Crystal record: Nb4W2Co8CuAg (Fmmm)

Nb4W2Co8CuAg was modelled from Nb2WCo4Ni (Pmmm; itself made from NbCo3 by substitution) by replacing Ni by Ag, then replacing 50% of the Ag by Cu in an ordered pattern.

Method
The geometry is from r2SCAN (VASP, 500 eV cutoff) under symmetry constraints. Single-point runs followed with BEEF-vdW (VASP). Values from PBEsol (VASP) follow a separate relaxation.

Computing times, on virtual CPUs of a shared AMD EPYC server
Method | k-points | One run
r2SCAN (VASP) | 6×6×6 | not given
r2SCAN (GPAW) | 6×6×6 | 21 min on 8 CPUs
PBEsol (VASP) | 6×6×6 | not given
BEEF-vdW (VASP) | 6×6×6 | not given
One run is the wall time to compute the 16-atom cell from scratch, at fixed geometry with those k-points, plus any analysis of its bands, orbitals and charges, which differs between methods.

The properties listed below are for a state with no moment on Co. BEEF-vdW is a GGA with nonlocal correlation for dispersion forces, fitted with surface chemistry in mind. The density of states is a broadened average over interpolated bands, and can be 20% or more from the value at the Fermi level itself.

Properties
Formation energy (eV/atom): r2SCAN gives 0.204, PBEsol gives 0.039
Volume per atom (Å³): r2SCAN gives 13.08, PBEsol gives 12.86
Density of states within 0.4 eV of E_F (states/eV per atom): r2SCAN gives 0.84, PBEsol gives 0.93, BEEF-vdW gives 0.94

It has no band gap in r2SCAN, and the states at the Fermi level are mainly Co d. The machine-learned potential SevenNet-l3i5 has no result, as it relaxes the crystal to another structure.

Stability
In r2SCAN it is unstable against its elements.

Structure
The crystal is orthorhombic (Fmmm). Its primitive cell in extended XYZ format, in Å:
16
Lattice="-3.7068 0 3.7516 -3.7068 0 -3.7516 3.7068 -7.5222 0" pbc="T T T"
Co -3.707 -3.72 -1.876
Co 0 -3.802 -1.876
Co -1.854 -1.982 1.876
Co -1.853 -1.982 -1.876
Co 1.853 -3.761 0
Co -1.853 -3.761 0
Co -1.853 -5.54 1.876
Co -1.854 -5.54 -1.876
Cu -3.707 0 1.876
Ag -3.707 0 -1.876
Nb -3.707 -2.054 0.07
Nb 0 -2.054 -0.07
Nb -3.707 -5.468 -0.07
Nb 0 -5.468 0.07
W -1.853 0 0
W -5.56 0 0